Relaxed structures: BaCa4Mg

In BaCa4Mg, one Mg atom in 4 was replaced by Ag, Sn or Pb. All runs used one cell of 24 atoms, in which the atoms and the lattice relaxed.

BaCa4Mg (P4/mmm), relaxed in r2SCAN (VASP):
{"group": "P4/mmm", "cell": {"a": 4.135, "c": 14.985}, "sites": [["Ba", "1a", 0, 0, 0], ["Ca", "2g", 0, 0, 0.3761], ["Ca", "2h", 0.5, 0.5, 0.2065], ["Mg", "1d", 0.5, 0.5, 0.5]]}

BaCa4Mg (P4/mmm), relaxed in PBEsol (VASP):
{"group": "P4/mmm", "cell": {"a": 4.089, "c": 14.37}, "sites": [["Ba", "1a", 0, 0, 0], ["Ca", "2g", 0, 0, 0.3731], ["Ca", "2h", 0.5, 0.5, 0.203], ["Mg", "1d", 0.5, 0.5, 0.5]]}

Ag substituting for Mg in BaCa4Mg (P4/mmm), 1 in 4, relaxed in r2SCAN (VASP):
{"group": "I4/mmm", "cell": {"a": 8.069, "c": 30.936}, "sites": [["Ag", "2b", 0, 0, 0.5], ["Ba", "8f", 0.25, 0.25, 0.25], ["Ca", "4e", 0, 0, 0.1445], ["Ca", "4e", 0, 0, 0.3503], ["Ca", "8g", 0, 0.5, 0.1464], ["Ca", "16m", 0.24, 0.24, 0.4402], ["Mg", "2a", 0, 0, 0], ["Mg", "4c", 0, 0.5, 0]]}

Ag substituting for Mg in BaCa4Mg (P4/mmm), 1 in 4, relaxed in PBEsol (VASP):
{"group": "I4/mmm", "cell": {"a": 7.976, "c": 29.665}, "sites": [["Ag", "2b", 0, 0, 0.5], ["Ba", "8f", 0.25, 0.25, 0.25], ["Ca", "4e", 0, 0, 0.1458], ["Ca", "4e", 0, 0, 0.3486], ["Ca", "8g", 0, 0.5, 0.148], ["Ca", "16m", 0.2394, 0.2394, 0.4389], ["Mg", "2a", 0, 0, 0], ["Mg", "4c", 0, 0.5, 0]]}

Sn substituting for Mg in BaCa4Mg (P4/mmm), 1 in 4, relaxed in r2SCAN (VASP):
{"group": "I4/mmm", "cell": {"a": 8.103, "c": 30.851}, "sites": [["Ba", "8f", 0.25, 0.25, 0.25], ["Ca", "4e", 0, 0, 0.1455], ["Ca", "4e", 0, 0, 0.3505], ["Ca", "8g", 0, 0.5, 0.1468], ["Ca", "16m", 0.2433, 0.2433, 0.4395], ["Mg", "2a", 0, 0, 0], ["Mg", "4c", 0, 0.5, 0], ["Sn", "2b", 0, 0, 0.5]]}

Sn substituting for Mg in BaCa4Mg (P4/mmm), 1 in 4, relaxed in PBEsol (VASP):
{"group": "I4/mmm", "cell": {"a": 8.026, "c": 29.517}, "sites": [["Ba", "8f", 0.25, 0.25, 0.25], ["Ca", "4e", 0, 0, 0.1471], ["Ca", "4e", 0, 0, 0.3493], ["Ca", "8g", 0, 0.5, 0.1485], ["Ca", "16m", 0.2431, 0.2431, 0.438], ["Mg", "2a", 0, 0, 0], ["Mg", "4c", 0, 0.5, 0], ["Sn", "2b", 0, 0, 0.5]]}

Pb substituting for Mg in BaCa4Mg (P4/mmm), 1 in 4, relaxed in r2SCAN (VASP):
{"group": "I4/mmm", "cell": {"a": 8.132, "c": 30.775}, "sites": [["Ba", "8f", 0.25, 0.25, 0.25], ["Ca", "4e", 0, 0, 0.1461], ["Ca", "4e", 0, 0, 0.3505], ["Ca", "8g", 0, 0.5, 0.1469], ["Ca", "16m", 0.2451, 0.2451, 0.439], ["Mg", "2a", 0, 0, 0], ["Mg", "4c", 0, 0.5, 0], ["Pb", "2b", 0, 0, 0.5]]}

Pb substituting for Mg in BaCa4Mg (P4/mmm), 1 in 4, relaxed in PBEsol (VASP):
{"group": "I4/mmm", "cell": {"a": 8.047, "c": 29.511}, "sites": [["Ba", "8f", 0.25, 0.25, 0.25], ["Ca", "4e", 0, 0, 0.1479], ["Ca", "4e", 0, 0, 0.3493], ["Ca", "8g", 0, 0.5, 0.1487], ["Ca", "16m", 0.2452, 0.2452, 0.4375], ["Mg", "2a", 0, 0, 0], ["Mg", "4c", 0, 0.5, 0], ["Pb", "2b", 0, 0, 0.5]]}
